Relaxed structures: RbIO2F2

One point defect at a time was put into RbIO2F2: O vacancy (2-fold site); F vacancy (3-fold site). The perfect cell has 24 atoms. Its lattice was held, and the atoms relaxed.

RbIO2F2 (Pca21), relaxed in r2SCAN+D3(BJ)-ATM:
{"group": "Pca2_1", "cell": {"a": 8.454, "b": 6.164, "c": 8.556}, "sites": [["F", "4a", 0.0702, 0.8526, 0.703], ["F", "4a", 0.0735, 0.7433, 0.3456], ["I", "4a", 0.0039, 0.4464, 0.2763], ["O", "4a", 0.0358, 0.6308, 0.9734], ["O", "4a", 0.2038, 0.3564, 0.2555], ["Rb", "4a", 0.2083, 0.0345, 0.998]]}

A neutral O vacancy (2-fold site) in RbIO2F2 (Pca21), 24-atom cell, relaxed in HSE06:
23
Lattice="0 -6.2126 0 -8.705 0 0 0 0 -8.7837" pbc="T T T"
Rb -1.85 -0.345 -8.754
F -3.655 -5.174 -6.985
F -8.121 -0.829 -6.976
O -6.021 -3.951 -6.659
I -4.365 -3.387 -6.371
I -0.015 -2.637 -6.185
O -1.756 -2.082 -6.234
F -5.013 -1.586 -5.787
F -0.49 -4.396 -5.292
O -4.141 -3.885 -4.683
Rb -6.779 -5.926 -4.538
Rb -2.6 -0.091 -4.376
F -4.979 -0.982 -2.662
F -0.552 -5.467 -2.648
O -7.002 -4.075 -2.275
O -2.63 -2.238 -2.24
I 0 -3.628 -2.026
I -4.303 -2.77 -1.984
F -3.712 -4.572 -1.369
F -8.186 -1.811 -1.422
O -0.316 -4.137 -0.373
O -4.584 -2.237 -0.316
Rb -6.259 -6.025 -0.049

A neutral O vacancy (2-fold site) in RbIO2F2 (Pca21), 24-atom cell, relaxed in PBEsol:
23
Lattice="0 -6.2058 0 -8.4426 0 0 0 0 -8.5289" pbc="T T T"
F -3.569 -5.178 -6.817
F -7.873 -0.821 -6.789
O -5.944 -3.886 -6.453
I -4.244 -3.343 -6.198
I -0.024 -2.661 -6.005
O -1.794 -2.104 -6.038
F -4.848 -1.484 -5.653
F -0.489 -4.448 -5.111
O -4.037 -3.846 -4.479
Rb -6.609 -5.936 -4.382
Rb -2.564 -0.081 -4.237
F -0.531 -5.483 -2.55
F -4.84 -0.99 -2.585
O -6.699 -4.058 -2.173
O -2.46 -2.287 -2.196
I -8.436 -3.586 -1.991
I -4.161 -2.827 -1.949
F -7.917 -1.718 -1.452
F -3.587 -4.69 -1.404
O -0.353 -4.032 -0.308
O -4.409 -2.315 -0.239
Rb -5.996 -6.035 -0.046
Rb -1.759 -0.345 -0.003

A neutral O vacancy (2-fold site) in RbIO2F2 (Pca21), 24-atom cell, relaxed in r2SCAN:
23
Lattice="0 -6.1967 0 -8.5217 0 0 0 0 -8.6102" pbc="T T T"
Rb -1.773 -0.354 -8.608
F -3.594 -5.207 -6.867
F -7.951 -0.805 -6.838
O -5.953 -3.929 -6.546
I -4.277 -3.378 -6.267
O -1.769 -2.083 -6.084
I -0.014 -2.637 -6.041
F -4.913 -1.544 -5.704
F -0.498 -4.413 -5.139
O -4.079 -3.871 -4.561
Rb -6.66 -5.929 -4.427
Rb -2.578 -0.079 -4.267
F -0.535 -5.477 -2.556
F -4.884 -0.962 -2.602
O -6.801 -4.071 -2.182
O -2.525 -2.247 -2.227
I -8.52 -3.587 -2.013
I -4.207 -2.791 -1.966
F -7.973 -1.736 -1.465
F -3.603 -4.628 -1.396
O -0.378 -4.013 -0.34
O -4.457 -2.278 -0.274
Rb -6.071 -6.029 -0.052

A neutral O vacancy (2-fold site) in RbIO2F2 (Pca21), 24-atom cell, relaxed in r2SCAN+D3(BJ)-ATM:
23
Lattice="0 -6.1638 0 -8.4541 0 0 0 0 -8.5556" pbc="T T T"
Rb -1.746 -0.352 -8.554
F -3.562 -5.192 -6.826
F -7.882 -0.799 -6.792
O -5.917 -3.913 -6.504
I -4.24 -3.359 -6.231
I -0.01 -2.634 -6.003
O -1.764 -2.078 -6.043
F -4.88 -1.526 -5.675
F -0.505 -4.412 -5.112
O -4.047 -3.848 -4.523
Rb -6.618 -5.91 -4.384
Rb -2.564 -0.083 -4.235
F -4.849 -0.957 -2.582
F -0.544 -5.44 -2.527
O -6.738 -4.052 -2.152
O -2.493 -2.24 -2.219
I 0 -3.546 -2.012
I -4.173 -2.789 -1.956
F -7.887 -1.695 -1.489
F -3.566 -4.625 -1.393
O -0.403 -3.938 -0.337
O -4.417 -2.279 -0.263
Rb -6.007 -6.001 -0.046

A neutral F vacancy (3-fold site) in RbIO2F2 (Pca21), 24-atom cell, spin-polarized, relaxed in HSE06:
23
Lattice="0 -6.2126 0 -8.705 0 0 0 0 -8.7837" pbc="T T T"
F -8.122 -1.014 -7.172
F -3.779 -5.224 -7.036
O -1.741 -2.23 -6.578
O -6.085 -3.979 -6.507
I -0.064 -2.767 -6.369
I -4.403 -3.438 -6.32
F -0.622 -4.553 -5.666
F -4.969 -1.651 -5.654
O -4.029 -3.97 -4.673
O -8.431 -2.189 -4.728
Rb -6.871 -5.986 -4.39
Rb -2.4 -0.188 -4.304
F -4.996 -0.951 -2.582
F -0.39 -5.719 -2.423
O -6.952 -3.925 -2.218
O -2.658 -2.203 -2.089
I -8.682 -3.46 -2.002
I -4.341 -2.759 -1.958
F -3.77 -4.573 -1.347
O -0.28 -3.878 -0.276
O -4.758 -2.3 -0.298
Rb -6.178 -5.895 -0.027
Rb -1.869 -0.146 -0.029

A neutral F vacancy (3-fold site) in RbIO2F2 (Pca21), 24-atom cell, spin-polarized, relaxed in PBEsol:
23
Lattice="0 -6.2058 0 -8.4426 0 0 0 0 -8.5289" pbc="T T T"
F -7.851 -0.998 -6.953
F -3.664 -5.222 -6.843
O -1.772 -2.235 -6.368
O -5.993 -3.931 -6.335
I -4.28 -3.386 -6.163
I -0.069 -2.798 -6.187
F -0.626 -4.646 -5.559
F -4.825 -1.541 -5.552
O -3.932 -3.899 -4.474
O -8.187 -2.259 -4.499
Rb -6.706 -5.975 -4.288
Rb -2.392 -0.166 -4.168
F -4.861 -0.947 -2.522
F -0.351 -5.717 -2.351
O -6.656 -3.883 -2.155
I -8.418 -3.401 -1.955
O -2.482 -2.23 -2.044
I -4.195 -2.796 -1.922
F -3.63 -4.665 -1.372
O -0.274 -3.829 -0.198
O -4.578 -2.347 -0.222
Rb -5.974 -5.903 -0.05
Rb -1.77 -0.145 -0.012

A neutral F vacancy (3-fold site) in RbIO2F2 (Pca21), 24-atom cell, spin-polarized, relaxed in r2SCAN:
23
Lattice="0 -6.1967 0 -8.5217 0 0 0 0 -8.6102" pbc="T T T"
F -7.922 -0.969 -6.992
F -3.71 -5.252 -6.897
O -6.004 -3.954 -6.381
O -1.742 -2.206 -6.437
I -4.304 -3.421 -6.213
I -0.058 -2.768 -6.243
F -0.639 -4.588 -5.593
F -4.857 -1.605 -5.557
O -8.252 -2.23 -4.574
O -3.933 -3.94 -4.548
Rb -6.747 -5.966 -4.336
Rb -2.383 -0.188 -4.213
F -4.89 -0.908 -2.538
F -0.334 -5.76 -2.362
O -6.766 -3.892 -2.2
I -8.511 -3.421 -1.982
O -2.555 -2.194 -2.037
I -4.252 -2.756 -1.937
F -3.673 -4.598 -1.351
O -4.677 -2.315 -0.261
O -0.28 -3.853 -0.239
Rb -6.065 -5.874 -0.071
Rb -1.806 -0.151 -0.014

A neutral F vacancy (3-fold site) in RbIO2F2 (Pca21), 24-atom cell, spin-polarized, relaxed in r2SCAN+D3(BJ)-ATM:
23
Lattice="0 -6.1638 0 -8.4541 0 0 0 0 -8.5556" pbc="T T T"
F -3.681 -5.238 -6.851
F -7.853 -0.955 -6.939
O -5.968 -3.931 -6.352
O -1.738 -2.188 -6.383
I -4.268 -3.4 -6.183
I -0.054 -2.758 -6.205
F -0.643 -4.579 -5.565
F -4.822 -1.584 -5.535
O -3.906 -3.914 -4.514
O -8.174 -2.232 -4.532
Rb -6.693 -5.927 -4.313
Rb -2.37 -0.185 -4.182
F -4.852 -0.897 -2.528
F -0.316 -5.74 -2.336
O -6.703 -3.859 -2.179
I -8.451 -3.39 -1.972
O -2.522 -2.184 -2.029
I -4.219 -2.747 -1.93
F -3.635 -4.587 -1.347
O -4.638 -2.304 -0.253
O -0.291 -3.818 -0.229
Rb -6.028 -5.849 -0.082
Rb -1.787 -0.158 -0.008
